Crystal record: SrLuCuSe2S (Cmc21)

This crystal was modelled from SrLuCuSe3 (Cmcm) by replacing 33.3% of the Se by S in an ordered pattern.

Method
The geometry is from HSE06 (420 eV cutoff) under symmetry constraints. Values from r2SCAN, the machine-learned potential PET-OMAD-S and PBEsol follow a separate relaxation.

Computing times, on virtual CPUs of a shared AMD EPYC server
Method | k-points | One run
HSE06 | 4×4×2 | 1.9 min on 2 CPUs
PBEsol | 7×7×3 | 1.9 min on 1 CPU
r2SCAN | 7×7×3 | 2.9 min on 1 CPU
PET-OMAD-S | n/a | under 1 s on 1 CPU
One run is the wall time to compute the 12-atom cell from scratch, at fixed geometry with those k-points, plus any analysis of its bands, orbitals and charges, which differs between methods. Semilocal runs correct the energies, forces and stresses of HSE06 for a coarse k-mesh, and a single run's time leaves them out.

The formation energy's elemental references include the S8 molecule. The HSE06 k-mesh is coarse, which can put its gap about 0.05 eV off.

Structure
data_SrLuCuSe2S
_symmetry_space_group_name_H-M 'Cmc21'
_symmetry_Int_Tables_number 36
_cell_length_a 3.996
_cell_length_b 13.412
_cell_length_c 10.429
_cell_angle_alpha 90
_cell_angle_beta 90
_cell_angle_gamma 90
loop_
_atom_site_label
_atom_site_fract_x
_atom_site_fract_y
_atom_site_fract_z
Cu1 0 0.473 0.2514
Se1 0 0.0822 0.2546
Se2 0 0.3595 0.4369
S1 0 0.3744 0.069
Sr1 0 0.2419 0.7342
Lu1 0 0 0.5039

Properties
Property | HSE06 | r2SCAN | PET-OMAD-S | PBEsol
Band gap (eV) | 2.07 | 1.42 | n/a | 0.98
Formation energy (eV/atom) | −1.776 | −1.812 | −1.528 | −1.593
Volume per atom (Å³) | 23.29 | 23.06 | 22.34 | 22.18
Bulk modulus (GPa) | n/a | n/a | 51 | 56
Harmonic-mean electron mass (m_e) | n/a | 0.600 | n/a | 0.634
Harmonic-mean hole mass (m_e) | n/a | 0.56 | n/a | 0.45
Shear modulus (GPa) | n/a | n/a | 29 | 23

In HSE06 the gap is indirect.

Stability
At 0 K, HSE06 finds no imaginary vibration at the zone centre. Its HSE06 energy of mixing from SrLuCuSe3 and SrLuCuS3 in the Cmcm structure is +8 meV/atom.